Relaxed structures: Pb3CdSSe3

Biaxial strain was applied to Pb3CdSSe3 in the (001) plane. Positive strain is tensile. Indices refer to the conventional cell of the ordered crystal (Imm2). The atoms and the rest of the lattice relaxed, so that the only stress is the imposed one.

Pb3CdSSe3 (Imm2), -1% biaxial strain in the (001) plane, relaxed in r2SCAN+rVV10:
{"group": "Imm2", "cell": {"a": 4.061, "b": 8.464, "c": 12.33}, "sites": [["Cd", "2b", 0, 0.5, 0.6644], ["Pb", "2a", 0, 0, 0.6153], ["Pb", "4d", 0, 0.2622, 0.3683], ["S", "2a", 0, 0, 0.8339], ["Se", "2b", 0, 0.5, 0.8829], ["Se", "4d", 0, 0.2225, 0.1334]]}

Pb3CdSSe3 (Imm2), -1% biaxial strain in the (001) plane, relaxed in rVV10:
{"group": "Imm2", "cell": {"a": 4.122, "b": 8.639, "c": 12.471}, "sites": [["Cd", "2b", 0, 0.5, 0.6641], ["Pb", "2a", 0, 0, 0.6168], ["Pb", "4d", 0, 0.2627, 0.3685], ["S", "2a", 0, 0, 0.8374], ["Se", "2b", 0, 0.5, 0.8847], ["Se", "4d", 0, 0.222, 0.13]]}

Pb3CdSSe3 (Imm2), -0.5% biaxial strain in the (001) plane, relaxed in r2SCAN+rVV10:
{"group": "Imm2", "cell": {"a": 4.082, "b": 8.507, "c": 12.295}, "sites": [["Cd", "2b", 0, 0.5, 0.6639], ["Pb", "2a", 0, 0, 0.6161], ["Pb", "4d", 0, 0.2617, 0.3679], ["S", "2a", 0, 0, 0.8352], ["Se", "2b", 0, 0.5, 0.8828], ["Se", "4d", 0, 0.2223, 0.133]]}

Pb3CdSSe3 (Imm2), -0.5% biaxial strain in the (001) plane, relaxed in rVV10:
{"group": "Imm2", "cell": {"a": 4.143, "b": 8.682, "c": 12.434}, "sites": [["Cd", "2b", 0, 0.5, 0.6636], ["Pb", "2a", 0, 0, 0.6174], ["Pb", "4d", 0, 0.2624, 0.3682], ["S", "2a", 0, 0, 0.8385], ["Se", "2b", 0, 0.5, 0.8845], ["Se", "4d", 0, 0.2219, 0.1297]]}

Pb3CdSSe3 (Imm2), +0.5% biaxial strain in the (001) plane, relaxed in r2SCAN+rVV10:
{"group": "Imm2", "cell": {"a": 4.123, "b": 8.592, "c": 12.23}, "sites": [["Cd", "2b", 0, 0.5, 0.6631], ["Pb", "2a", 0, 0, 0.6175], ["Pb", "4d", 0, 0.2609, 0.3674], ["S", "2a", 0, 0, 0.8374], ["Se", "2b", 0, 0.5, 0.8825], ["Se", "4d", 0, 0.2219, 0.1324]]}

Pb3CdSSe3 (Imm2), +0.5% biaxial strain in the (001) plane, relaxed in rVV10:
{"group": "Imm2", "cell": {"a": 4.184, "b": 8.77, "c": 12.364}, "sites": [["Cd", "2b", 0, 0.5, 0.6628], ["Pb", "2a", 0, 0, 0.6184], ["Pb", "4d", 0, 0.2618, 0.3679], ["S", "2a", 0, 0, 0.8404], ["Se", "2b", 0, 0.5, 0.8841], ["Se", "4d", 0, 0.2218, 0.1292]]}

Pb3CdSSe3 (Imm2), +1% biaxial strain in the (001) plane, relaxed in r2SCAN+rVV10:
{"group": "Imm2", "cell": {"a": 4.143, "b": 8.635, "c": 12.199}, "sites": [["Cd", "2b", 0, 0.5, 0.6628], ["Pb", "2a", 0, 0, 0.6181], ["Pb", "4d", 0, 0.2605, 0.3672], ["S", "2a", 0, 0, 0.8383], ["Se", "2b", 0, 0.5, 0.8824], ["Se", "4d", 0, 0.2217, 0.1321]]}

Pb3CdSSe3 (Imm2), +1% biaxial strain in the (001) plane, relaxed in rVV10:
{"group": "Imm2", "cell": {"a": 4.205, "b": 8.813, "c": 12.333}, "sites": [["Cd", "2b", 0, 0.5, 0.6624], ["Pb", "2a", 0, 0, 0.6189], ["Pb", "4d", 0, 0.2616, 0.3678], ["S", "2a", 0, 0, 0.8412], ["Se", "2b", 0, 0.5, 0.884], ["Se", "4d", 0, 0.2217, 0.129]]}

Pb3CdSSe3 (Imm2), +1% biaxial strain in the (001) plane, other dimensions held, relaxed in r2SCAN+rVV10:
{"group": "Imm2", "cell": {"a": 4.143, "b": 8.635, "c": 12.261}, "sites": [["Cd", "2b", 0, 0.5, 0.6635], ["Pb", "2a", 0, 0, 0.6183], ["Pb", "4d", 0, 0.2605, 0.3667], ["S", "2a", 0, 0, 0.8373], ["Se", "2b", 0, 0.5, 0.8822], ["Se", "4d", 0, 0.2217, 0.1326]]}

Pb3CdSSe3 (Imm2), +1% biaxial strain in the (001) plane, other dimensions held, relaxed in rVV10:
{"group": "Imm2", "cell": {"a": 4.205, "b": 8.813, "c": 12.398}, "sites": [["Cd", "2b", 0, 0.5, 0.6633], ["Pb", "2a", 0, 0, 0.619], ["Pb", "4d", 0, 0.2616, 0.3671], ["S", "2a", 0, 0, 0.8403], ["Se", "2b", 0, 0.5, 0.884], ["Se", "4d", 0, 0.2216, 0.1296]]}
